Relaxed structures: Cr

The outermost plane of Cr on both faces of a (001) film of Cr was replaced by Mn, Co or Ni. The film has 7 atoms in its cell. They relaxed, at the in-plane lattice that an earlier step gave it.

A (001) film of Cr, about 10 Å thick, relaxed in PBE (Quantum ESPRESSO) (doubtful):
7
Lattice="2.8458 0 0 0 2.8458 0 0 0 21.5375" pbc="T T F"
Cr 1.423 1.423 6.628
Cr 0 0 7.89
Cr 1.423 1.423 9.36
Cr 0 0 10.769
Cr 1.423 1.423 12.178
Cr 0 0 13.648
Cr 1.423 1.423 14.909

A (001) film of Cr, about 10 Å thick, with Mn for the outermost Cr, spin-polarized, relaxed in PBE (Quantum ESPRESSO) (doubtful):
7
Lattice="2.8458 0 0 0 2.8458 0 0 0 21.2757" pbc="T T F"
Mn 1.423 1.423 6.273
Cr 0 0 7.734
Cr 1.423 1.423 9.202
Cr 0 0 10.638
Cr 1.423 1.423 12.074
Cr 0 0 13.542
Mn 1.423 1.423 15.003

A (001) film of Cr, about 10 Å thick, with Co for the outermost Cr, spin-polarized, relaxed in PBE (Quantum ESPRESSO):
7
Lattice="2.8458 0 0 0 2.8458 0 0 0 21.2757" pbc="T T F"
Co 1.423 1.423 6.509
Cr 0 0 7.791
Cr 1.423 1.423 9.216
Cr 0 0 10.638
Cr 1.423 1.423 12.06
Cr 0 0 13.485
Co 1.423 1.423 14.766

A (001) film of Cr, about 10 Å thick, with Ni for the outermost Cr, spin-polarized, relaxed in PBE (Quantum ESPRESSO) (doubtful):
7
Lattice="2.8458 0 0 0 2.8458 0 0 0 21.2757" pbc="T T F"
Ni 1.423 1.423 6.433
Cr 0 0 7.818
Cr 1.423 1.423 9.202
Cr 0 0 10.638
Cr 1.423 1.423 12.074
Cr 0 0 13.458
Ni 1.423 1.423 14.843
